Relaxed structures: Ga7P3Sb4

One point defect at a time was put into Ga7P3Sb4: P vacancy (site 3 of 3); P-on-Ga antisite (site 4 of 7); Ga vacancy (site 7 of 7). The perfect cell has 42 atoms. Its lattice was held, and the atoms relaxed.

Ga7P3Sb4 (Cm), relaxed in r2SCAN:
{"group": "Cm", "cell": {"a": 7.165, "b": 4.137, "c": 23.783, "beta": 95.76}, "sites": [["Ga", "2a", 0.0703, 0.5, 0.7109], ["Ga", "2a", 0.1429, 0, 0.4288], ["Ga", "2a", 0.2157, 0.5, 0.1468], ["Ga", "2a", 0.2799, 0, 0.8396], ["Ga", "2a", 0.3608, 0.5, 0.5823], ["Ga", "2a", 0.4334, 0, 0.3001], ["Ga", "2a", 0.4978, 0.5, 0.9935], ["P", "2a", 0.1037, 0.5, 0.8112], ["P", "2a", 0.3939, 0.5, 0.6818], ["P", "2a", 0.4664, 0, 0.3994], ["Sb", "2a", 0.035, 0, 0.1049], ["Sb", "2a", 0.1803, 0, 0.5406], ["Sb", "2a", 0.2526, 0.5, 0.2579], ["Sb", "2a", 0.3173, 0, 0.9521]]}

Ga7P3Sb4 (Cm), relaxed in PBEsol:
{"group": "Cm", "cell": {"a": 7.14, "b": 4.122, "c": 23.711, "beta": 95.76}, "sites": [["Ga", "2a", 0.0703, 0.5, 0.7108], ["Ga", "2a", 0.1429, 0, 0.4288], ["Ga", "2a", 0.2157, 0.5, 0.1469], ["Ga", "2a", 0.2797, 0, 0.8393], ["Ga", "2a", 0.3609, 0.5, 0.5825], ["Ga", "2a", 0.4335, 0, 0.3003], ["Ga", "2a", 0.4977, 0.5, 0.9934], ["P", "2a", 0.1037, 0.5, 0.8112], ["P", "2a", 0.394, 0.5, 0.6821], ["P", "2a", 0.4665, 0, 0.3998], ["Sb", "2a", 0.035, 0, 0.1047], ["Sb", "2a", 0.1803, 0, 0.5406], ["Sb", "2a", 0.2526, 0.5, 0.2579], ["Sb", "2a", 0.3171, 0, 0.9517]]}

A neutral P vacancy (site 3 of 3) in Ga7P3Sb4 (Cm), 42-atom cell, relaxed in r2SCAN:
41
Lattice="0 -7.1651 0 -6.2052 3.5826 0 2.0684 -1.1942 -23.6628" pbc="T T T"
Sb -4.133 -4.774 -21.162
Sb -0.001 -4.782 -21.162
Sb -2.071 -1.193 -21.16
Ga -2.057 -3.577 -20.1
Ga -4.148 0.006 -20.106
Ga 0.001 -0.013 -20.1
Sb -1.764 -3.409 -17.484
Sb 0.002 -0.351 -17.484
Sb -4.43 0.169 -17.49
Ga -4.134 -2.391 -16.703
Ga -2.065 1.193 -16.703
P -4.138 -2.387 -14.342
Ga -0.003 -2.387 -14.271
P -2.07 1.195 -14.342
Ga -0.002 -4.849 -13.761
Ga -4.075 -4.739 -13.761
Ga -2.134 -1.156 -13.759
Sb -4.126 -4.769 -11.051
Sb -0.001 -4.79 -11.051
Sb -2.082 -1.187 -11.05
Ga -2.05 -3.571 -9.987
Ga -4.158 0.012 -9.987
Ga -0.001 -0.022 -9.987
P -2.068 -3.581 -7.621
P -4.141 0.002 -7.621
P -0.001 -0.001 -7.621
Ga -4.137 -2.387 -6.913
Ga -0.002 -2.387 -6.905
Ga -2.07 1.193 -6.913
P -4.136 -2.387 -4.528
P -0.002 -2.387 -4.523
P -2.069 1.193 -4.528
Ga 0 -4.777 -3.822
Ga -2.07 -1.193 -3.808
Ga -4.137 2.389 -3.822
Sb 0.002 -4.776 -1.155
Sb -4.136 2.387 -1.155
Sb -2.068 -1.194 -1.131
Ga 0.01 -7.16 -0.137
Ga -2.068 -3.594 -0.137
Ga -4.144 0.004 -0.134

A neutral P vacancy (site 3 of 3) in Ga7P3Sb4 (Cm), 42-atom cell, relaxed in PBEsol:
41
Lattice="0 -7.1396 0 -6.1831 3.5698 0 2.061 -1.1899 -23.5917" pbc="T T T"
Sb -4.112 -4.758 -21.069
Sb 0.003 -4.769 -21.069
Sb -2.063 -1.189 -21.07
Ga -2.042 -3.562 -19.995
Ga -4.134 0.007 -19.997
Ga 0.003 -0.021 -19.995
Sb -1.719 -3.373 -17.379
Sb 0.001 -0.394 -17.379
Sb -4.455 0.192 -17.382
Ga -2.058 -5.95 -16.657
Ga -4.12 -2.382 -16.657
Ga -0.002 -2.379 -14.389
P -4.123 -2.379 -14.3
P -2.062 1.19 -14.3
Ga -0.001 -4.821 -13.755
Ga -4.07 -4.729 -13.755
Ga -2.116 -1.158 -13.753
Sb -4.117 -4.754 -11.052
Sb -0.002 -4.767 -11.052
Sb -2.071 -1.184 -11.051
Ga -2.045 -3.559 -9.972
Ga -4.143 0.012 -9.971
Ga -0.002 -0.019 -9.972
P -2.063 -3.569 -7.606
P -4.125 0.002 -7.606
P -0.001 0.001 -7.606
Ga -4.122 -2.378 -6.899
Ga -0.003 -2.378 -6.895
Ga -2.063 1.189 -6.899
P -4.121 -2.378 -4.514
P -0.002 -2.379 -4.511
P -2.062 1.189 -4.514
Ga -0.001 -4.76 -3.812
Ga -2.062 -1.189 -3.792
Ga -4.122 2.381 -3.812
Sb 0.001 -4.76 -1.146
Sb -2.061 -1.19 -1.114
Sb -4.122 2.379 -1.146
Ga -6.171 -3.563 -0.113
Ga -2.061 -3.584 -0.113
Ga -4.132 0.006 -0.114

A neutral P-on-Ga antisite (site 4 of 7) in Ga7P3Sb4 (Cm), 42-atom cell, relaxed in r2SCAN:
42
Lattice="0 -7.1651 0 -6.2052 3.5826 0 2.0684 -1.1942 -23.6628" pbc="T T T"
Sb -4.134 -4.776 -21.186
Sb 0.001 -4.78 -21.186
Sb -2.063 -1.198 -21.178
Ga 0.005 -7.166 -20.207
Ga -2.065 -3.586 -20.207
Ga -4.134 -0.001 -20.222
Sb -2.064 -3.586 -17.575
Sb -4.132 -0.003 -17.593
Sb 0.005 -0.002 -17.575
Ga -4.132 -2.385 -16.601
Ga 0.012 -2.395 -16.605
Ga -2.068 1.189 -16.601
P -4.129 -2.386 -14.237
P 0.017 -2.398 -14.243
P -2.066 1.186 -14.237
Ga 0.026 -4.771 -13.588
Ga -2.074 -1.191 -13.593
Ga -4.129 2.363 -13.588
Sb 0.035 -4.757 -10.905
Sb -2.101 -1.175 -10.918
Sb -4.136 2.349 -10.905
Ga -2.068 -3.577 -9.862
Ga -0.004 -0.003 -9.862
P -4.135 -0.001 -9.744
P -2.076 -3.577 -7.515
P -0.009 0.004 -7.515
P -4.148 0.007 -7.352
Ga -2.06 -5.956 -6.8
Ga -4.146 -2.403 -6.8
Ga -0.027 -2.373 -6.798
P -2.069 -5.965 -4.444
P -4.143 -2.391 -4.444
P -0.012 -2.381 -4.443
Ga -0.003 -4.771 -3.774
Ga -2.077 -1.189 -3.773
Ga -4.143 2.388 -3.774
Sb 0.001 -4.773 -1.122
Sb -2.074 -1.191 -1.122
Sb -4.14 2.386 -1.122
Ga -0.002 -7.163 -0.156
Ga -2.071 -3.582 -0.156
Ga -4.138 0 -0.145

A neutral P-on-Ga antisite (site 4 of 7) in Ga7P3Sb4 (Cm), 42-atom cell, relaxed in PBEsol:
42
Lattice="0 -7.1396 0 -6.1831 3.5698 0 2.061 -1.1899 -23.5917" pbc="T T T"
Sb -4.12 -4.759 -21.125
Sb 0 -4.762 -21.125
Sb -2.056 -1.193 -21.119
Ga -4.12 -0.001 -20.154
Ga 0.004 -7.14 -20.143
Ga -2.059 -3.573 -20.143
Sb 0.001 -7.139 -17.518
Sb -2.061 -3.571 -17.518
Sb -4.121 -0.001 -17.533
Ga -4.121 -2.376 -16.537
Ga 0.006 -2.384 -16.541
Ga -2.064 1.187 -16.537
P -4.118 -2.381 -14.177
P 0.008 -2.384 -14.183
P -2.058 1.187 -14.177
Ga 0.023 -4.751 -13.543
Ga -2.072 -1.184 -13.548
Ga -4.118 2.356 -13.543
Sb 0.03 -4.743 -10.865
Sb -2.094 -1.171 -10.875
Sb -4.122 2.345 -10.865
Ga -2.062 -3.564 -9.822
Ga -0.006 -0.003 -9.822
P -4.122 0 -9.718
P -2.065 -3.566 -7.481
P -0.005 0.001 -7.481
P -4.128 0.003 -7.37
Ga -2.045 -5.935 -6.791
Ga -4.127 -2.402 -6.791
Ga -0.027 -2.364 -6.79
P -4.124 -2.379 -4.437
P -0.003 -2.378 -4.437
P -2.062 1.191 -4.437
Ga -0.001 -4.758 -3.778
Ga -2.064 -1.188 -3.776
Ga -4.124 2.379 -3.778
Sb 0.001 -4.757 -1.132
Sb -2.063 -1.189 -1.132
Sb -4.123 2.377 -1.132
Ga 0 -7.138 -0.159
Ga -2.062 -3.571 -0.159
Ga -4.121 -0.001 -0.151

A neutral Ga vacancy (site 7 of 7) in Ga7P3Sb4 (Cm), 42-atom cell, relaxed in r2SCAN:
41
Lattice="0 -7.1651 0 -6.2052 3.5826 0 2.0684 -1.1942 -23.6628" pbc="T T T"
Sb 0.321 -4.592 -21.095
Sb -2.381 -1.014 -21.099
Sb -4.136 2.018 -21.095
Ga 0.001 -7.164 -20.303
Ga -2.069 -3.584 -20.303
Sb -4.137 0 -17.889
Sb 0.001 -7.164 -17.62
Sb -2.069 -3.584 -17.62
Ga 0.086 -2.438 -16.611
Ga -4.137 -2.285 -16.609
Ga -2.158 1.143 -16.609
P -4.136 -2.386 -14.246
P 0.003 -2.39 -14.246
P -2.07 1.193 -14.246
Ga 0.002 -4.776 -13.549
Ga -2.07 -1.194 -13.549
Ga -4.136 2.387 -13.549
Sb -4.136 -4.775 -10.887
Sb -0.001 -4.778 -10.887
Sb -2.068 -1.194 -10.887
Ga -2.068 -3.581 -9.872
Ga -4.139 0.001 -9.875
Ga -0.001 -0.001 -9.872
P -2.068 -3.582 -7.52
P -4.138 0.001 -7.521
P 0 -0.001 -7.52
Ga -4.137 -2.388 -6.817
Ga 0 -2.388 -6.809
Ga -2.069 1.194 -6.817
P -4.137 -2.388 -4.452
P -2.069 1.194 -4.452
P 0 -2.388 -4.438
Ga -4.13 -4.772 -3.742
Ga 0 -4.785 -3.742
Ga -2.076 -1.19 -3.742
Sb -0.001 -4.774 -1.091
Sb -2.065 -1.196 -1.089
Sb -4.14 2.388 -1.091
Ga 0 -7.163 -0.042
Ga -2.07 -3.584 -0.042
Ga -4.137 0 -0.048

A neutral Ga vacancy (site 7 of 7) in Ga7P3Sb4 (Cm), 42-atom cell, relaxed in PBEsol:
41
Lattice="0 -7.1396 0 -6.1831 3.5698 0 2.061 -1.1899 -23.5917" pbc="T T T"
Sb 0.356 -4.559 -20.994
Sb -2.416 -0.985 -20.997
Sb -4.118 1.971 -20.994
Ga -2.058 -3.569 -20.261
Ga 0.001 -0.003 -20.261
Sb -4.128 0.004 -17.909
Sb -2.064 -3.568 -17.584
Sb -0.003 0.002 -17.584
Ga 0.093 -2.434 -16.575
Ga -4.125 -2.265 -16.578
Ga -2.162 1.135 -16.578
P -4.124 -2.372 -14.215
P 0.004 -2.382 -14.212
P -2.069 1.187 -14.215
Ga -4.123 -4.758 -13.535
Ga -0.002 -4.76 -13.535
Ga -2.063 -1.189 -13.535
Sb -4.121 -4.755 -10.87
Sb -0.003 -4.763 -10.87
Sb -2.06 -1.191 -10.871
Ga -2.06 -3.568 -9.833
Ga -4.124 0.001 -9.841
Ga -0.001 -0.001 -9.833
P -2.059 -3.57 -7.484
P -4.123 0 -7.49
P 0.001 -0.002 -7.484
Ga -4.121 -2.379 -6.793
Ga 0.001 -2.381 -6.782
Ga -2.061 1.189 -6.793
P -4.121 -2.38 -4.428
P 0.002 -2.381 -4.412
P -2.06 1.189 -4.428
Ga -4.113 -4.755 -3.729
Ga 0.001 -4.77 -3.729
Ga -2.067 -1.186 -3.728
Sb 0.002 -4.757 -1.076
Sb -2.054 -1.194 -1.076
Sb -4.123 2.377 -1.076
Ga -6.18 -3.569 -0.009
Ga -2.06 -3.573 -0.009
Ga -4.117 -0.003 -0.01
